Monoclinic CuZn2O3 from first principles

CuZn2O3 was modelled from CdZn2O3 (Cm; itself made from ZnO by substitution) by replacing Cd by Cu.

Method
VASP relaxed the cell in PBEsol, with PBE PAW potentials (O, Cu, Zn), a 520 eV cutoff, Gaussian smearing of 0.1 eV. A copy was also relaxed with the machine-learned potential MACE-MPA-0.

Computing times, on virtual CPUs of a shared server
Method | k-points | One run
PBEsol (VASP) | 10×10×4 | 3.7 min on 16 CPUs
MACE-MPA-0 | n/a | under 1 s on 1 CPU
One run is the wall time to compute the 12-atom cell from scratch, at fixed geometry with those k-points, plus any analysis of its bands, orbitals and charges, which differs between methods.

The density of states is a broadened average over interpolated bands, and can be 20% or more from the value at the Fermi level itself. The orbitals' densities at the program's own Fermi level add up to more than the PBEsol density of states. Two such values in three are over 10% too low, and some by half. PBEsol often misses the gap of magnetic compounds like this one. The spins were started parallel, and another order may lie lower.

Properties
Property | PBEsol | MACE-MPA-0
Formation energy (eV/atom) | −1.109 | −1.203
Spin moment per atom (μB) | 0.06 | n/a
Volume per atom (Å³) | 11.64 | 12.24
Bulk modulus (GPa) | n/a | 123
Density of states within 0.4 eV of E_F (states/eV per atom) | 0.49 | n/a

It has no band gap in PBEsol, and the states at the Fermi level are mainly Cu d and O p.

Stability
At 0 K, MACE-MPA-0 finds no imaginary vibration in a supercell of 24 atoms.

Structure
The crystal is monoclinic (Cm). Its primitive cell in POSCAR format:
CuZn2O3
1.0
0 -3.2014 0
5.9304 1.6007 -0.0428
-2.0007 0 7.3701
O Zn Cu
6 4 2
Direct
0.2606 0.5213 0.4005
0.9843 0.9686 0.3439
0.9292 0.8584 0.735
0.652 0.304 0.6827
0.5981 0.1963 0.0712
0.3208 0.6417 0.0153
0.0544 0.1089 0.6106
0.7754 0.5508 0.5537
0.7249 0.4498 0.9496
0.4447 0.8894 0.8912
0.3891 0.7781 0.2877
0.1057 0.2115 0.2193